Relaxed structures: Al2Si4O11

Sheets with different numbers of (001) layers were taken from layered Al2Si4O11, stacked as in the bulk. Each sheet stands free in vacuum, and its atoms and in-plane lattice relaxed.

A sheet of Al2Si4O11 (P-1), 1 layer, relaxed in HSE06+D3 (VASP):
17
Lattice="5.1934 -0.0025 0 -2.4843 4.5607 0 0 0 19.8534" pbc="T T F"
O 3.477 1.27 6.535
O -0.546 3.661 6.535
O 0.885 1.489 6.935
Si 2.174 0.564 7.181
Si -0.543 2.179 7.181
O 2.453 0.326 8.773
O -0.886 2.31 8.773
O 0 0 9.927
Al 3.756 0.852 9.927
Al -1.047 3.706 9.927
O 3.595 2.248 11.08
O 0.256 4.232 11.08
Si 3.252 2.379 12.673
Si 0.535 3.994 12.673
O 1.824 3.069 12.918
O 3.255 0.897 13.319
O -0.767 3.288 13.319

A sheet of Al2Si4O11 (P-1), 1 layer, relaxed in rVV10 (our DFT code):
17
Lattice="5.2404 -0.0003 0 -2.5049 4.603 0 0 0 19.8534" pbc="T T F"
O 3.531 1.276 6.497
O -0.567 3.711 6.497
O 0.918 1.545 6.887
Si 2.201 0.585 7.151
Si -0.538 2.213 7.151
O 2.472 0.344 8.763
O -0.879 2.336 8.763
O 0 0 9.927
Al 3.792 0.86 9.927
Al -1.057 3.742 9.927
O 3.615 2.267 11.09
O 0.263 4.258 11.09
Si 3.274 2.39 12.702
Si 0.535 4.018 12.702
O 1.818 3.058 12.966
O 3.302 0.891 13.357
O -0.795 3.327 13.357

A sheet of Al2Si4O11 (P-1), 1 layer, relaxed in r2SCAN+D3(BJ) (our DFT code):
17
Lattice="5.191 -0.0049 0 -2.4852 4.5574 0 0 0 19.8534" pbc="T T F"
O 3.486 1.25 6.532
O -0.568 3.659 6.532
O 0.897 1.508 6.932
Si 2.172 0.563 7.18
Si -0.544 2.177 7.18
O 2.449 0.324 8.773
O -0.886 2.306 8.773
O 0 0 9.927
Al 3.753 0.85 9.927
Al -1.047 3.703 9.927
O 3.592 2.246 11.081
O 0.257 4.229 11.081
Si 3.25 2.375 12.673
Si 0.533 3.99 12.673
O 1.809 3.044 12.921
O 3.274 0.893 13.321
O -0.78 3.303 13.321

A sheet of Al2Si4O11 (P-1), 2 layers, relaxed in HSE06+D3 (VASP):
34
Lattice="5.191 -0.0027 0 -2.4833 4.5597 0 0 0 29.1627" pbc="T T F"
O 3.472 1.278 6.508
O -0.545 3.667 6.508
O 0.881 1.493 6.913
Si 2.171 0.571 7.154
Si -0.545 2.186 7.155
O 2.448 0.333 8.747
O -0.888 2.317 8.747
O 5.185 0.002 9.899
Al 3.749 0.857 9.899
Al -1.051 3.713 9.898
O 3.587 2.254 11.048
O 0.249 4.239 11.052
Si 3.237 2.385 12.636
Si 0.521 3.996 12.645
O 1.792 3.042 12.878
O 3.264 0.902 13.281
O -0.8 3.317 13.283
O 0.061 1.386 15.88
O 1.188 3.798 15.881
O 2.66 1.658 16.284
Si 3.931 0.704 16.518
Si 1.216 2.315 16.526
O 4.204 0.461 18.11
O 0.865 2.446 18.115
O 1.751 0.138 19.264
Al 0.313 0.99 19.265
Al 0.703 3.843 19.263
O 0.149 2.386 20.416
O 2.005 4.367 20.416
Si -0.193 2.517 22.008
Si 2.281 4.129 22.009
O -1.62 3.209 22.25
O -0.193 1.036 22.655
O 0.98 3.422 22.655

A sheet of Al2Si4O11 (P-1), 2 layers, relaxed in rVV10 (our DFT code):
34
Lattice="5.2351 0 0 -2.502 4.6012 0 0 0 29.1627" pbc="T T F"
O 3.532 1.276 6.485
O -0.574 3.718 6.485
O 0.922 1.56 6.874
Si 2.198 0.591 7.139
Si -0.538 2.219 7.139
O 2.468 0.35 8.751
O -0.878 2.341 8.751
O 5.232 0.003 9.915
Al 3.786 0.867 9.916
Al -1.056 3.748 9.915
O 3.612 2.274 11.077
O 0.258 4.269 11.083
Si 3.261 2.396 12.685
Si 0.524 4.018 12.696
O 1.781 3.016 12.943
O 3.326 0.895 13.339
O -0.83 3.364 13.343
O 0.088 1.383 15.82
O 1.166 3.852 15.824
O 2.712 1.73 16.22
Si 3.969 0.728 16.466
Si 1.232 2.35 16.478
O 4.235 0.478 18.079
O 0.881 2.472 18.085
O 1.763 0.142 19.248
Al 0.313 0.999 19.248
Al 0.707 3.88 19.247
O 0.136 2.405 20.412
O 2.025 4.396 20.412
Si -0.205 2.527 22.024
Si 2.294 4.155 22.024
O -1.665 3.187 22.288
O -0.168 1.029 22.678
O 0.961 3.47 22.678

A sheet of Al2Si4O11 (P-1), 2 layers, relaxed in r2SCAN+D3(BJ) (our DFT code):
34
Lattice="5.1866 -0.0048 0 -2.4831 4.5557 0 0 0 29.1627" pbc="T T F"
O 3.488 1.242 6.561
O -0.575 3.658 6.561
O 0.902 1.516 6.959
Si 2.171 0.562 7.209
Si -0.543 2.176 7.209
O 2.447 0.322 8.802
O -0.885 2.304 8.802
Al 3.749 0.849 9.958
Al -1.045 3.701 9.957
O 2.703 4.549 9.958
O 3.59 2.246 11.108
O 0.254 4.23 11.114
Si 3.239 2.374 12.698
Si 0.525 3.983 12.708
O 1.778 3.001 12.94
O 3.296 0.89 13.345
O -0.811 3.329 13.348
O 0.071 1.369 15.815
O 1.151 3.803 15.818
O 2.669 1.692 16.222
Si 3.922 0.71 16.454
Si 1.208 2.319 16.465
O 4.193 0.463 18.048
O 0.857 2.447 18.054
O 1.744 0.144 19.204
Al 0.305 0.997 19.206
Al 0.698 3.844 19.205
O 0.145 2.394 20.361
O 2 4.371 20.361
Si -0.197 2.522 21.954
Si 2.276 4.131 21.954
O -1.642 3.182 22.203
O -0.164 1.04 22.602
O 0.959 3.451 22.602
